Ca2VO3 (C2/m)

The starting structure is a calculated one from the Open Quantum Materials Database.

How was it computed?
Our DFT code relaxed the cell in PBEsol, with our DFT code's soft PAW datasets, plane waves to 420 eV, Gaussian smearing of 0.1 eV. A copy was also relaxed with the hybrid HSE06 (our DFT code) and the machine-learned potential MACE-MPA-0.

Computing times, on virtual CPUs of a shared Intel Xeon server
Method | k-points | One run
PBEsol (our DFT code) | 10×6×4 | 1.9 min on 2 CPUs
r2SCAN (our DFT code) | 10×6×4 | 74 s on 2 CPUs
TASK (VASP) | 10×6×4 | not given
HSE06 (our DFT code) | 10×6×4 | 2.6 min on 8 CPUs
HSEsol (our DFT code) | 10×6×4 | 3.4 min on 8 CPUs
MACE-MPA-0 | n/a | under 1 s on 1 CPU
PBEsol+DMFT (w2dynamics) | 12×12×4 | not given
One run is the wall time to compute the 12-atom cell from scratch, at fixed geometry with those k-points, plus any analysis of its bands, orbitals and charges, which differs between methods. DMFT's k-points and times are for primitive cells, which can have fewer atoms, and one run covers its bands and all the iterations of its loop.

The relaxed crystal lies within 0.1 Å of the higher symmetry P-3m1. In a test of crystals so near a higher symmetry, about one in twenty had stopped over 1 meV per atom short of its minimum. Bulk Ca2VO3 was computed with one antiparallel order, which can lower its symmetry. At its relaxed geometry under PBEsol, the parallel order ends about 240 meV per magnetic atom higher, and no other order was tried.

Where are the atoms?
{"space_group": "C2/m (No. 12)", "abc_angstrom": [5.566, 3.27, 7.776], "angles": [90, 90.36, 90], "sites": [["O", "2c", 0, 0, 0.5], ["O", "4i", 0.6645, 0, 0.1387], ["Ca", "4i", 0.3333, 0, 0.3197], ["V", "2a", 0, 0, 0]]}

Ca has 6 O at 2.33 to 2.35 Å; V has 6 O at 2.16 Å.

What is known of its stability?
At 0 K, PBEsol finds no imaginary vibration at the zone centre.

What does the calculation predict?
Property | PBEsol | HSE06 | MACE-MPA-0
Band gap (eV) | 0.64 | 2.90 | n/a
Formation energy (eV/atom) | −2.576 | −2.813 | n/a
Volume per atom (Å³) | 11.79 | 12.26 | 12.73
Bulk modulus (GPa) | 142 | n/a | 124
Harmonic-mean electron mass (m_e) | n/a | 0.859 | n/a
Shear modulus (GPa) | 93 | n/a | 84

In PBEsol the gap is indirect; the valence edge is mainly V d; the conduction edge is mainly V d and Ca d. Dynamical mean-field theory (PBEsol+DMFT in w2dynamics; U = 5.8 eV and J = 0.64 eV on V d; a static U of 8 eV on O p) describes the paramagnet at 600 K. Such results depend on U and J, and a gap is typically 0.6 eV off. The paramagnet is an insulator, whose states are 89% V d just below the gap and 59% just above. It has a gap of about 3.0 eV and unscreened d moments of up to 2.9 μB.